Relaxed structures from a DFT study of interstitial Co in Si2ON2 (Cmc21)

They can include metastable forms and reference structures, such as a clean host or a free molecule. Learned potentials proposed many of the starting structures, and made any amorphous part.

A periodic cell (CoN32O16Si32, charge +3, atomic moments summing to 1.9 μB), relaxed in r2SCAN:
81
Lattice="8.8846 -5.5009 0 -8.8846 -5.5009 0 0 -5.5009 -9.712" pbc="T T T"
Si -7.289 -10.196 -9.693
Si 7.302 -10.194 -9.693
O -4.421 -12.608 -9.452
O 4.432 -12.61 -9.453
O 0.007 -9.834 -9.491
O 0.006 -15.399 -9.112
N -2.502 -14.437 -8.978
N 2.516 -14.44 -8.978
N -6.915 -11.724 -8.983
N -1.917 -11.697 -8.974
N 1.928 -11.7 -8.974
N 6.924 -11.719 -8.982
N -2.497 -8.954 -8.968
N 2.512 -8.957 -8.968
Si -1.552 -11.861 -7.304
Si 1.563 -11.863 -7.303
Si -2.832 -9.139 -7.298
Si 2.845 -9.143 -7.297
Si -5.92 -9.035 -7.334
Si 5.933 -9.032 -7.335
Si -1.65 -6.4 -7.334
Si 1.661 -6.403 -7.334
O 0.005 -12.317 -7.058
O -4.406 -9.465 -7.017
O 4.419 -9.465 -7.017
O 0.006 -6.398 -7.049
Co 0.007 -4.366 -6.988
N -6.947 -10.292 -6.61
N 6.961 -10.288 -6.611
N -2.518 -13.079 -6.54
N 2.528 -13.082 -6.54
N -1.885 -10.351 -6.539
N 1.899 -10.354 -6.539
N -2.47 -7.617 -6.525
N 2.48 -7.62 -6.524
O 0.007 -4.31 -5.058
Si -1.552 -10.206 -4.854
Si 1.566 -10.208 -4.854
Si -5.983 -7.416 -4.861
Si 5.995 -7.412 -4.86
Si -1.656 -4.681 -4.858
Si 1.67 -4.684 -4.857
Si -2.845 -7.467 -4.844
Si 2.857 -7.47 -4.844
O 0.007 -9.892 -4.577
O -4.408 -7.116 -4.62
O 4.42 -7.115 -4.621
N -1.955 -11.701 -4.094
N 1.967 -11.705 -4.094
N -2.466 -8.96 -4.1
N 2.481 -8.963 -4.1
N -6.369 -8.942 -4.105
N 6.384 -8.939 -4.106
N -1.904 -6.19 -4.132
N 1.916 -6.194 -4.132
Si -2.827 -9.106 -2.426
Si 2.84 -9.108 -2.425
Si -7.319 -6.368 -2.427
Si 7.331 -6.365 -2.427
Si -1.566 -6.336 -2.432
Si 1.576 -6.338 -2.432
Si -2.907 -3.6 -2.422
Si 2.92 -3.603 -2.421
O -4.398 -9.455 -2.187
O 4.412 -9.452 -2.186
O 0.005 -6.646 -2.2
O 0.006 -1.249 -2.197
N -1.843 -10.322 -1.662
N 1.857 -10.325 -1.661
N -6.344 -7.586 -1.691
N -2.49 -7.577 -1.696
N 2.499 -7.581 -1.696
N 6.356 -7.583 -1.691
N -1.949 -4.828 -1.691
N 1.962 -4.831 -1.691
Si -2.856 -7.412 -0.029
Si 2.867 -7.416 -0.029
Si -1.557 -4.682 -0.018
Si 1.571 -4.684 -0.018
Si -2.9 -1.96 -0.026
Si 2.912 -1.962 -0.025

A periodic cell (CoN32O16Si32, charge +1, atomic moments summing to 1.9 μB), relaxed in r2SCAN:
81
Lattice="8.8846 -5.5009 0 -8.8846 -5.5009 0 0 -5.5009 -9.712" pbc="T T T"
O 0.003 -15.302 -9.48
O 0.003 -9.708 -9.453
O -4.428 -12.554 -9.443
O 4.434 -12.553 -9.444
N -2.502 -14.444 -8.96
N 2.508 -14.444 -8.96
N -6.953 -11.699 -8.958
N -1.808 -11.733 -8.994
N 1.812 -11.734 -8.994
N 6.958 -11.698 -8.958
N -2.539 -8.953 -8.966
N 2.544 -8.954 -8.965
Si -1.566 -11.842 -7.254
Si 1.57 -11.843 -7.254
Si -6.007 -9.094 -7.281
Si -2.875 -9.085 -7.283
Si 2.88 -9.086 -7.283
Si 6.012 -9.094 -7.281
Si -1.566 -6.337 -7.28
Si 1.571 -6.337 -7.28
O 0.002 -12.205 -7.002
O -4.441 -9.425 -7.027
O 4.445 -9.425 -7.027
O 0.002 -6.662 -7.028
N -2.517 -13.072 -6.539
N 2.521 -13.073 -6.539
N -6.944 -10.324 -6.532
N -1.936 -10.327 -6.541
N 1.941 -10.328 -6.54
N 6.949 -10.324 -6.532
N -2.497 -7.578 -6.534
N 2.502 -7.578 -6.534
Si -1.569 -10.181 -4.858
Si 1.574 -10.181 -4.857
Si -6 -7.426 -4.856
Si -2.864 -7.431 -4.861
Si 2.87 -7.432 -4.862
Si 6.005 -7.426 -4.856
Si -1.566 -4.669 -4.86
Si 1.572 -4.67 -4.859
O 0.003 -9.857 -4.618
O -4.431 -7.096 -4.604
O 4.436 -7.096 -4.603
O 0.003 -4.339 -4.604
N -1.945 -11.691 -4.106
N 1.95 -11.691 -4.107
N -6.377 -8.938 -4.105
N -2.495 -8.941 -4.105
N 2.5 -8.941 -4.105
N 6.383 -8.937 -4.105
N -1.93 -6.189 -4.109
N 1.935 -6.19 -4.109
Si -2.869 -9.099 -2.437
Si 2.874 -9.1 -2.437
Si -7.311 -6.341 -2.433
Si -1.592 -6.327 -2.442
Si 1.597 -6.328 -2.442
Si 7.316 -6.341 -2.433
Si -2.872 -3.578 -2.433
Si 2.877 -3.579 -2.433
O 0.002 -12.174 -2.187
O -4.44 -9.415 -2.175
O 4.444 -9.416 -2.174
O 0.002 -6.699 -2.143
N -1.938 -10.329 -1.677
N 1.943 -10.33 -1.676
N -6.373 -7.573 -1.672
N -2.487 -7.583 -1.67
N 2.491 -7.584 -1.67
N 6.377 -7.573 -1.672
N -1.928 -4.82 -1.679
N 1.933 -4.821 -1.679
Co 0.002 -7.106 -0.089
Si -2.882 -7.439 -0.004
Si 2.887 -7.439 -0.004
Si -7.304 -4.69 -0.004
Si 7.309 -4.69 -0.005
Si -1.55 -4.638 -0.012
Si 1.555 -4.639 -0.012
Si -2.878 -1.922 0
Si 2.883 -1.923 0

A periodic cell (CoN32O16Si32, charge -1), relaxed in r2SCAN:
81
Lattice="8.8846 -5.5009 0 -8.8846 -5.5009 0 0 -5.5009 -9.712" pbc="T T T"
Si 2.868 -12.93 -9.7
Si -7.289 -10.202 -9.687
Si -1.58 -10.2 -9.691
Si 1.575 -10.173 -9.699
Si 7.325 -10.173 -9.705
Si -2.859 -7.428 -9.703
O 4.447 -12.591 -9.465
O 0.016 -15.366 -9.437
O 0 -9.857 -9.442
Co 4.452 -9.034 -9.168
N -2.521 -14.445 -8.952
N 6.952 -11.69 -8.954
N 2.506 -14.438 -8.943
N -6.901 -11.712 -8.944
N -1.964 -11.711 -8.95
N 1.942 -11.692 -8.947
N -2.493 -8.936 -8.948
N 2.541 -8.95 -8.941
Si -1.592 -11.85 -7.288
Si 1.561 -11.816 -7.271
Si -6.011 -9.077 -7.27
Si -2.858 -9.075 -7.275
Si -1.556 -6.308 -7.276
Si 1.601 -6.347 -7.285
Si 2.988 -9.072 -7.232
Si 5.889 -9.067 -7.245
O -0.012 -12.16 -7.026
O -4.434 -9.377 -7.017
O 0.018 -6.644 -7.03
N -2.531 -13.062 -6.508
N 2.489 -13.066 -6.519
N -6.922 -10.327 -6.52
N -1.944 -10.325 -6.526
N 1.933 -10.303 -6.535
N 6.949 -10.298 -6.542
O 4.44 -9.536 -6.533
N -2.478 -7.564 -6.523
N 2.528 -7.563 -6.502
Si -1.568 -10.18 -4.855
Si 1.58 -10.172 -4.859
Si -2.859 -7.423 -4.851
Si -1.574 -4.669 -4.869
Si 1.578 -4.677 -4.851
Si -6.014 -7.423 -4.846
Si 2.878 -7.425 -4.831
Si 6.012 -7.426 -4.835
O 0.004 -9.862 -4.606
O -4.436 -7.121 -4.611
O 0.004 -4.358 -4.62
O 4.445 -7.099 -4.545
N -1.94 -11.683 -4.091
N 1.96 -11.676 -4.091
N -6.397 -8.931 -4.091
N -2.48 -8.933 -4.098
N 2.476 -8.927 -4.078
N 6.415 -8.927 -4.083
N -1.946 -6.175 -4.098
N 1.949 -6.18 -4.085
Si -2.859 -9.073 -2.419
Si 2.867 -9.082 -2.413
Si -7.287 -6.34 -2.412
Si -1.586 -6.336 -2.418
Si 1.569 -6.329 -2.416
Si 7.327 -6.33 -2.421
Si -2.857 -3.581 -2.418
Si 2.872 -3.573 -2.414
O 0.016 -12.161 -2.186
O -4.436 -9.461 -2.222
O 4.447 -9.375 -2.198
O -0.005 -6.654 -2.185
N -1.928 -10.32 -1.668
N 1.949 -10.325 -1.656
N -6.357 -7.571 -1.667
N -2.515 -7.569 -1.675
N 2.491 -7.571 -1.658
N 6.402 -7.57 -1.662
N -1.937 -4.821 -1.66
N 1.945 -4.821 -1.661
O -4.432 -6.283 -0.163
Si -5.759 -7.309 -0.024
Si -3.102 -7.311 -0.03

A periodic cell (CoN32O16Si32, charge -1, atomic moments summing to 1.9 μB), relaxed in r2SCAN:
81
Lattice="8.8846 -5.5009 0 -8.8846 -5.5009 0 0 -5.5009 -9.712" pbc="T T T"
Si -2.907 -12.967 -9.691
Si 2.91 -12.965 -9.693
Si -7.309 -10.204 -9.708
Si 7.312 -10.206 -9.707
Si -2.816 -7.476 -9.7
Si 2.82 -7.475 -9.701
O 0.002 -15.349 -9.471
O -4.488 -12.688 -9.443
O 4.492 -12.693 -9.435
Co -0.001 -11.744 -9.434
N -2.524 -14.499 -8.955
N 2.525 -14.495 -8.955
N -2.384 -8.965 -8.951
N 2.394 -8.965 -8.95
N -1.99 -11.775 -8.932
N 1.994 -11.768 -8.935
N -6.956 -11.709 -8.949
N 6.961 -11.711 -8.949
Si -1.613 -11.879 -7.285
Si 1.617 -11.877 -7.286
Si -5.98 -9.125 -7.284
Si -2.818 -9.13 -7.313
Si 2.825 -9.129 -7.311
Si 5.985 -9.127 -7.283
Si -1.571 -6.36 -7.277
Si 1.577 -6.359 -7.277
O 0.002 -12.204 -7.086
O -4.401 -9.434 -7.07
O 4.406 -9.436 -7.064
O 0.003 -6.645 -7.007
N -2.513 -13.128 -6.507
N 2.517 -13.125 -6.51
N -6.901 -10.363 -6.512
N -1.939 -10.372 -6.512
N 1.942 -10.37 -6.513
N 6.906 -10.364 -6.511
N -2.465 -7.621 -6.521
N 2.471 -7.619 -6.522
Si -1.576 -10.224 -4.847
Si 1.579 -10.223 -4.847
Si -5.982 -7.463 -4.849
Si -2.832 -7.463 -4.849
Si 2.837 -7.463 -4.85
Si 5.986 -7.464 -4.847
Si -1.573 -4.702 -4.843
Si 1.579 -4.702 -4.844
O 0.002 -9.923 -4.594
O -4.407 -7.13 -4.61
O 4.412 -7.132 -4.607
O 0.003 -4.346 -4.641
N -1.981 -11.72 -4.095
N 1.984 -11.72 -4.095
N -6.36 -8.969 -4.103
N -2.477 -8.97 -4.089
N 2.481 -8.97 -4.089
N 6.366 -8.97 -4.102
N -1.9 -6.226 -4.083
N 1.905 -6.227 -4.084
Si -2.864 -9.103 -2.419
Si 2.869 -9.104 -2.418
Si -7.302 -6.356 -2.429
Si 7.304 -6.356 -2.428
Si -1.583 -6.335 -2.383
Si 1.589 -6.334 -2.384
Si -2.87 -3.609 -2.421
Si 2.874 -3.608 -2.422
O 0.001 -12.125 -2.259
O -4.435 -9.432 -2.189
O 4.439 -9.437 -2.19
O 0.003 -6.696 -2.058
N -1.944 -10.346 -1.667
N 1.945 -10.347 -1.669
N -6.376 -7.589 -1.679
N -2.514 -7.595 -1.66
N 2.521 -7.594 -1.662
N 6.378 -7.59 -1.678
N -1.927 -4.817 -1.694
N 1.935 -4.818 -1.694
O 0.008 -3.26 -0.436
Si -1.19 -4.423 -0.124
Si 1.203 -4.429 -0.121

A periodic cell (CoN32O16Si32, charge -3), relaxed in r2SCAN:
81
Lattice="8.8846 -5.5009 0 -8.8846 -5.5009 0 0 -5.5009 -9.712" pbc="T T T"
Si 2.859 -12.926 -9.702
Si -7.289 -10.226 -9.691
Si -1.585 -10.224 -9.69
Si 1.603 -10.126 -9.684
Si 7.293 -10.124 -9.683
Si -2.848 -7.423 -9.7
O 0.014 -15.386 -9.461
O 4.448 -12.641 -9.49
O -0.002 -9.886 -9.466
N 2.483 -14.434 -8.952
N -6.881 -11.721 -8.966
N -1.997 -11.716 -8.963
N 1.96 -11.675 -8.958
N 6.934 -11.672 -8.956
Co 4.45 -9.032 -8.961
N -2.47 -14.374 -8.943
N -2.469 -8.93 -8.949
N 2.486 -8.878 -8.944
Si -1.609 -11.895 -7.312
Si 1.586 -11.797 -7.284
Si -6.024 -9.093 -7.287
Si -2.852 -9.092 -7.285
Si 1.617 -6.397 -7.314
Si -1.576 -6.296 -7.282
Si 3.219 -9.138 -7.174
Si 5.679 -9.137 -7.175
O 0.001 -12.117 -7.061
O 0.008 -6.622 -7.058
O -4.438 -9.371 -7.047
N -2.52 -13.09 -6.506
N 2.471 -13.086 -6.532
N -6.917 -10.353 -6.542
N -1.961 -10.352 -6.538
N 2.035 -10.331 -6.522
N 6.861 -10.329 -6.521
N -2.464 -7.584 -6.53
N 2.532 -7.588 -6.51
O 4.446 -9.226 -5.943
Si -1.559 -10.205 -4.876
Si 1.616 -10.173 -4.876
Si -6.027 -7.441 -4.863
Si -2.849 -7.439 -4.86
Si 2.917 -7.444 -4.856
Si 5.983 -7.441 -4.852
Si -1.605 -4.671 -4.874
Si 1.57 -4.707 -4.878
O 0.022 -9.896 -4.67
O -0.01 -4.398 -4.667
O -4.438 -7.171 -4.639
O 4.449 -7.008 -4.466
N -1.937 -11.692 -4.092
N 1.978 -11.679 -4.097
N -6.437 -8.939 -4.114
N -2.436 -8.937 -4.112
N 2.439 -8.909 -4.056
N 6.458 -8.907 -4.054
N -1.971 -6.175 -4.095
N 1.95 -6.194 -4.096
O -4.437 -9.523 -2.375
Si -2.869 -9.082 -2.438
Si 2.857 -9.07 -2.414
Si -7.263 -6.345 -2.416
Si -1.611 -6.343 -2.415
Si 1.562 -6.321 -2.427
Si 7.334 -6.319 -2.423
Si -2.847 -3.568 -2.413
Si 2.879 -3.583 -2.44
O 0.029 -12.148 -2.197
O 4.447 -9.335 -2.219
O -0.019 -6.645 -2.201
N -1.936 -10.315 -1.665
N 1.957 -10.325 -1.663
N -6.318 -7.572 -1.71
N -2.555 -7.57 -1.708
N 2.473 -7.565 -1.655
N 6.422 -7.564 -1.653
N -1.948 -4.822 -1.662
N 1.947 -4.817 -1.667
O -4.438 -6.167 -0.208
Si -5.674 -7.342 -0.049
Si -3.2 -7.339 -0.047

A periodic cell (CoN32O16Si32, charge -3, atomic moments summing to 1.4 μB), relaxed in r2SCAN:
81
Lattice="8.8846 -5.5009 0 -8.8846 -5.5009 0 0 -5.5009 -9.712" pbc="T T T"
Si 2.859 -12.926 -9.705
Si -5.671 -12.842 -9.703
Si -3.2 -12.842 -9.705
Si -7.246 -10.235 -9.691
Si -1.628 -10.234 -9.692
Si 1.553 -10.152 -9.694
Si 7.342 -10.152 -9.695
Si -2.85 -7.424 -9.705
O 0.058 -15.427 -9.467
O 4.447 -12.62 -9.498
O -0.048 -9.922 -9.472
N -2.407 -14.413 -8.954
N 1.946 -11.69 -8.961
N 6.947 -11.689 -8.961
Co 4.448 -9.086 -9.036
N 2.419 -8.915 -8.952
N 2.509 -14.437 -8.949
N -6.852 -11.717 -8.934
N -2.019 -11.717 -8.935
N -2.499 -8.936 -8.949
Si -1.59 -11.869 -7.294
Si 1.599 -11.781 -7.281
Si -6.019 -9.085 -7.278
Si -2.856 -9.085 -7.278
Si 1.601 -6.369 -7.294
Si -1.588 -6.281 -7.281
Si 3.193 -9.05 -7.226
Si 5.702 -9.05 -7.226
O 0.013 -12.095 -7.046
O -4.437 -9.379 -7.021
O -0.003 -6.596 -7.049
N -2.486 -13.072 -6.494
N 2.481 -13.076 -6.529
N -6.925 -10.333 -6.529
N -1.95 -10.332 -6.529
N 2.055 -10.313 -6.536
N 6.842 -10.312 -6.537
N -2.471 -7.575 -6.53
N 2.497 -7.571 -6.493
O 4.448 -9.27 -6.043
Si -1.544 -10.196 -4.867
Si 1.636 -10.172 -4.887
Si -6.024 -7.442 -4.856
Si -2.85 -7.442 -4.856
Si -1.625 -4.671 -4.888
Si 1.555 -4.694 -4.866
Si 2.9 -7.433 -4.848
Si 5.996 -7.433 -4.849
O 0.039 -9.897 -4.671
O -0.028 -4.396 -4.67
O -4.437 -7.189 -4.627
O 4.448 -7.021 -4.504
N -1.931 -11.688 -4.09
N 1.993 -11.675 -4.093
N -6.445 -8.936 -4.099
N -2.429 -8.936 -4.1
N 2.454 -8.908 -4.058
N 6.442 -8.908 -4.059
N -1.982 -6.174 -4.095
N 1.942 -6.187 -4.09
Si -2.858 -9.087 -2.422
Si 2.86 -9.07 -2.414
Si -7.244 -6.354 -2.409
Si -1.631 -6.354 -2.41
Si 1.545 -6.327 -2.426
Si 7.35 -6.327 -2.426
Si -2.85 -3.569 -2.415
Si 2.868 -3.586 -2.421
O -4.437 -9.511 -2.339
O 0.044 -12.156 -2.205
O 4.447 -9.313 -2.207
O -0.034 -6.655 -2.206
N -1.913 -10.326 -1.671
N 1.98 -10.334 -1.662
N -6.325 -7.586 -1.677
N -2.549 -7.587 -1.678
N 2.462 -7.568 -1.655
N 6.432 -7.568 -1.655
N -1.97 -4.832 -1.663
N 1.924 -4.825 -1.671
O -4.435 -6.195 -0.305

A periodic cell (CoN32O16Si32, charge -2, atomic moments summing to 0.5 μB), relaxed in r2SCAN:
81
Lattice="8.8846 -5.5009 0 -8.8846 -5.5009 0 0 -5.5009 -9.712" pbc="T T T"
Si 2.862 -12.928 -9.706
Si -7.293 -10.213 -9.694
Si -1.581 -10.212 -9.694
Si 1.588 -10.146 -9.694
Si 7.307 -10.146 -9.694
Si -2.852 -7.426 -9.705
O 0.012 -15.369 -9.456
O 4.447 -12.621 -9.487
O -0.001 -9.866 -9.458
N 2.492 -14.436 -8.953
N -6.91 -11.719 -8.96
N -1.964 -11.718 -8.959
N 1.956 -11.679 -8.959
N 6.939 -11.678 -8.958
Co 4.448 -9.118 -9.026
N -2.481 -8.935 -8.952
N -2.494 -14.401 -8.949
N 2.506 -8.901 -8.949
Si -1.588 -11.872 -7.3
Si 1.59 -11.799 -7.282
Si -6.019 -9.088 -7.284
Si -2.857 -9.087 -7.284
Si 1.598 -6.373 -7.301
Si -1.579 -6.299 -7.281
Si 3.161 -9.103 -7.198
Si 5.736 -9.103 -7.197
O 0.009 -12.119 -7.042
O -4.438 -9.382 -7.04
O 0.001 -6.622 -7.043
N -2.516 -13.075 -6.517
N 2.484 -13.079 -6.531
N -6.925 -10.34 -6.537
N -1.951 -10.339 -6.536
N 2.025 -10.319 -6.535
N 6.872 -10.319 -6.535
N -2.475 -7.578 -6.53
N 2.529 -7.573 -6.519
O 4.448 -9.282 -6.079
Si -1.553 -10.194 -4.872
Si 1.616 -10.17 -4.878
Si -6.021 -7.435 -4.86
Si -2.853 -7.434 -4.859
Si 2.901 -7.429 -4.855
Si 5.996 -7.429 -4.854
Si -1.605 -4.669 -4.877
Si 1.564 -4.693 -4.872
O 0.026 -9.883 -4.663
O -0.015 -4.383 -4.661
O -4.437 -7.162 -4.624
O 4.448 -7.031 -4.508
N -1.933 -11.687 -4.096
N 1.979 -11.676 -4.096
N -6.427 -8.936 -4.107
N -2.447 -8.935 -4.106
N 2.459 -8.91 -4.069
N 6.437 -8.91 -4.068
N -1.969 -6.174 -4.096
N 1.944 -6.187 -4.097
Si -2.863 -9.082 -2.435
Si 2.862 -9.071 -2.418
Si -7.266 -6.34 -2.417
Si -1.609 -6.34 -2.416
Si 1.558 -6.325 -2.428
Si 7.337 -6.324 -2.427
Si -2.852 -3.57 -2.418
Si 2.873 -3.582 -2.435
O -4.437 -9.498 -2.3
O 0.03 -12.151 -2.195
O 4.447 -9.35 -2.203
O -0.02 -6.65 -2.197
N -1.931 -10.318 -1.667
N 1.959 -10.323 -1.662
N -6.327 -7.573 -1.69
N -2.548 -7.572 -1.69
N 2.476 -7.565 -1.66
N 6.418 -7.565 -1.659
N -1.949 -4.822 -1.661
N 1.941 -4.818 -1.668
O -4.437 -6.276 -0.111
Si -5.747 -7.346 -0.021
Si -3.127 -7.346 -0.021

A periodic cell (CoN32O16Si32, atomic moments summing to 1.1 μB), relaxed in r2SCAN:
81
Lattice="8.8846 -5.5009 0 -8.8846 -5.5009 0 0 -5.5009 -9.712" pbc="T T T"
Si -2.865 -7.463 -9.706
Si 2.871 -7.462 -9.706
Co 0.002 -12.05 -9.635
O 0.004 -9.216 -9.571
O 0.002 -15.36 -9.465
O -4.44 -12.605 -9.443
O 4.445 -12.608 -9.441
N -2.498 -14.456 -8.96
N 2.502 -14.455 -8.959
N -6.938 -11.709 -8.96
N -1.882 -11.715 -8.971
N 1.886 -11.715 -8.972
N 6.943 -11.709 -8.96
N -2.513 -8.989 -8.975
N 2.52 -8.989 -8.975
Si -1.582 -11.853 -7.259
Si 1.587 -11.853 -7.259
Si -6.004 -9.107 -7.286
Si -2.865 -9.105 -7.306
Si 2.87 -9.105 -7.305
Si 6.009 -9.107 -7.286
Si -1.569 -6.352 -7.288
Si 1.574 -6.352 -7.289
O 0.002 -12.193 -7.017
O -4.435 -9.428 -7.031
O 4.44 -9.428 -7.03
O 0.002 -6.659 -7.033
N -2.512 -13.093 -6.53
N 2.517 -13.091 -6.531
N -6.932 -10.343 -6.529
N -1.943 -10.342 -6.531
N 1.947 -10.342 -6.531
N 6.937 -10.344 -6.529
N -2.485 -7.599 -6.535
N 2.49 -7.599 -6.535
Si -1.573 -10.198 -4.855
Si 1.578 -10.198 -4.855
Si -5.994 -7.443 -4.854
Si -2.851 -7.447 -4.861
Si 2.856 -7.447 -4.862
Si 5.999 -7.444 -4.854
Si -1.568 -4.686 -4.857
Si 1.573 -4.686 -4.857
O 0.002 -9.884 -4.618
O -4.422 -7.109 -4.613
O 4.427 -7.109 -4.613
O 0.003 -4.338 -4.622
N -1.955 -11.706 -4.101
N 1.96 -11.705 -4.102
N -6.37 -8.953 -4.108
N -2.491 -8.956 -4.101
N 2.496 -8.956 -4.101
N 6.375 -8.954 -4.107
N -1.91 -6.211 -4.105
N 1.916 -6.211 -4.106
Si -2.873 -9.101 -2.431
Si 2.877 -9.101 -2.431
Si 7.311 -6.35 -2.427
Si -7.307 -6.35 -2.428
Si -1.58 -6.339 -2.421
Si 1.585 -6.338 -2.421
Si -2.867 -3.598 -2.428
Si 2.871 -3.597 -2.428
O 0.002 -12.171 -2.201
O -4.442 -9.436 -2.186
O 4.446 -9.437 -2.186
O 0.003 -6.721 -2.103
N -1.938 -10.334 -1.676
N 1.942 -10.335 -1.676
N -6.372 -7.584 -1.675
N -2.519 -7.581 -1.681
N 2.524 -7.581 -1.682
N 6.375 -7.584 -1.675
N -1.913 -4.82 -1.694
N 1.918 -4.82 -1.694
Si -2.877 -7.443 -0.004
Si 2.882 -7.444 -0.005
Si -7.308 -4.699 -0.001
Si 7.312 -4.699 -0.001
Si -1.393 -4.616 -0.041
Si 1.4 -4.616 -0.041

A periodic cell (CoN32O16Si32, charge +2, atomic moments summing to 2.9 μB), relaxed in r2SCAN:
81
Lattice="8.8846 -5.5009 0 -8.8846 -5.5009 0 0 -5.5009 -9.712" pbc="T T T"
O -4.424 -12.629 -9.459
O 4.438 -12.629 -9.459
O 0.006 -9.859 -9.485
O 0.007 -15.355 -9.28
N -2.469 -14.437 -8.951
N 2.482 -14.436 -8.952
N -6.919 -11.711 -8.969
N -1.922 -11.706 -8.973
N 1.935 -11.705 -8.972
N 6.933 -11.712 -8.97
N -2.494 -8.961 -8.961
N 2.505 -8.96 -8.962
Co 0.006 -14.711 -7.278
Si -1.577 -11.88 -7.306
Si 1.589 -11.879 -7.305
Si -5.946 -9.082 -7.3
Si -2.834 -9.127 -7.29
Si 2.846 -9.126 -7.29
Si 5.957 -9.083 -7.3
Si -1.57 -6.384 -7.311
Si 1.583 -6.384 -7.311
O 0.006 -12.476 -7.112
O 0.006 -6.673 -7.061
O -4.413 -9.502 -7.022
O 4.424 -9.504 -7.023
N -7.081 -10.254 -6.6
N 7.094 -10.255 -6.599
N -2.536 -13.089 -6.534
N 2.547 -13.088 -6.534
N -1.855 -10.357 -6.546
N 1.867 -10.356 -6.546
N -2.506 -7.589 -6.54
N 2.519 -7.588 -6.539
Si -2.847 -7.451 -4.854
Si 2.86 -7.45 -4.854
Si -1.553 -10.21 -4.849
Si 1.565 -10.21 -4.849
Si -5.975 -7.435 -4.846
Si 5.987 -7.436 -4.846
Si -1.572 -4.671 -4.838
Si 1.584 -4.67 -4.838
O 0.006 -4.249 -4.696
O 0.006 -9.888 -4.559
O -4.409 -7.097 -4.598
O 4.422 -7.098 -4.596
N -1.942 -11.719 -4.106
N 1.955 -11.718 -4.105
N -6.334 -8.964 -4.117
N -2.486 -8.964 -4.117
N 2.497 -8.964 -4.117
N 6.346 -8.965 -4.117
N -1.899 -6.199 -4.136
N 1.911 -6.198 -4.135
Si -2.842 -9.108 -2.439
Si 2.854 -9.106 -2.44
Si -7.313 -6.373 -2.433
Si 7.326 -6.374 -2.433
Si -1.561 -6.344 -2.442
Si 1.573 -6.344 -2.441
Si -2.9 -3.61 -2.43
Si 2.912 -3.61 -2.43
O 0.006 -12.225 -2.185
O -4.406 -9.451 -2.17
O 4.417 -9.45 -2.17
O 0.006 -6.664 -2.185
N -1.881 -10.336 -1.678
N 1.893 -10.335 -1.678
N -6.355 -7.594 -1.686
N -2.483 -7.591 -1.695
N 2.496 -7.591 -1.694
N 6.368 -7.595 -1.687
N -1.95 -4.84 -1.69
N 1.962 -4.839 -1.691
Si -2.857 -7.427 -0.029
Si 2.87 -7.426 -0.029
Si -7.278 -4.707 -0.006
Si -1.561 -4.687 -0.021
Si 1.574 -4.687 -0.021
Si 7.291 -4.707 -0.006
Si -2.882 -1.96 -0.016
Si 2.895 -1.959 -0.015

A periodic cell (CoN32O16Si32, charge -5), relaxed in r2SCAN:
81
Lattice="8.8846 -5.5009 0 -8.8846 -5.5009 0 0 -5.5009 -9.712" pbc="T T T"
Si 2.901 -12.883 -9.692
Si 1.581 -10.095 -9.671
Si 2.846 -7.286 -9.702
Si -1.581 -10.338 -9.584
Si 7.445 -10.137 -9.559
Si 1.19 -15.487 -9.471
O 4.488 -12.608 -9.522
O -4.447 -12.454 -9.507
O -0.008 -9.874 -9.436
N -1.746 -11.954 -9.008
N -7.028 -11.617 -9.011
N 6.078 -9.057 -9.033
N -1.884 -6.306 -9.018
N 2.491 -14.343 -8.949
N 2.041 -11.583 -8.922
N -2.552 -9.051 -8.945
N 2.498 -8.831 -8.948
Co 8.68 -9.791 -7.665
Si -0.925 -12.982 -7.63
Si -1.368 -6.325 -7.367
Si 1.181 -6.128 -7.408
Si 5.996 -9.141 -7.3
Si -6.062 -8.994 -7.279
Si 1.658 -11.689 -7.239
Si -2.877 -9.086 -7.222
Si 2.854 -8.888 -7.249
O -4.506 -9.331 -7.038
O 4.404 -9.319 -6.959
O 0.092 -11.876 -6.935
O -0.015 -7.237 -6.936
N -2.38 -13.174 -6.55
N -2.568 -7.49 -6.568
N 2.492 -7.374 -6.558
N 2.546 -12.956 -6.496
N 6.89 -10.382 -6.479
N -2.041 -10.266 -6.486
N -7.007 -10.192 -6.475
N 1.994 -10.181 -6.492
Si -1.602 -10.196 -4.93
Si -2.863 -7.463 -4.89
Si 6.092 -7.423 -4.927
Si 2.896 -7.33 -4.909
Si 1.559 -10.07 -4.832
Si -6.02 -7.341 -4.82
Si -1.616 -4.716 -4.83
Si 1.554 -4.612 -4.826
O 4.497 -7.105 -4.675
O -0.016 -9.836 -4.58
O -4.439 -7.122 -4.542
O -0.035 -4.423 -4.516
N -1.913 -11.712 -4.097
N 1.981 -11.577 -4.076
N 6.4 -8.95 -4.084
N -2.495 -8.949 -4.072
N -6.494 -8.825 -4.068
N 2.474 -8.815 -4.08
N -1.979 -6.215 -4.066
N 2.028 -6.087 -4.062
Si -2.902 -9.153 -2.419
Si 2.855 -9.034 -2.39
Si -1.605 -6.388 -2.396
Si 1.58 -6.275 -2.413
Si 7.284 -6.31 -2.403
Si -7.298 -6.182 -2.375
Si -2.831 -3.616 -2.409
Si 2.806 -3.492 -2.412
O -4.523 -9.361 -2.255
O 0.009 -12.062 -2.206
O 4.456 -9.321 -2.222
O 0.005 -6.633 -2.234
N 6.482 -7.656 -1.665
N -2.541 -7.631 -1.687
N -6.415 -7.5 -1.662
N 2.515 -7.486 -1.653
N -2.175 -10.439 -1.612
N 2.039 -10.264 -1.611
N -1.984 -4.9 -1.604
N 1.897 -4.748 -1.648
O -0.114 -9.512 -0.715
Si -2.912 -7.494 -0.006
Si -2.822 -2.015 -0.001
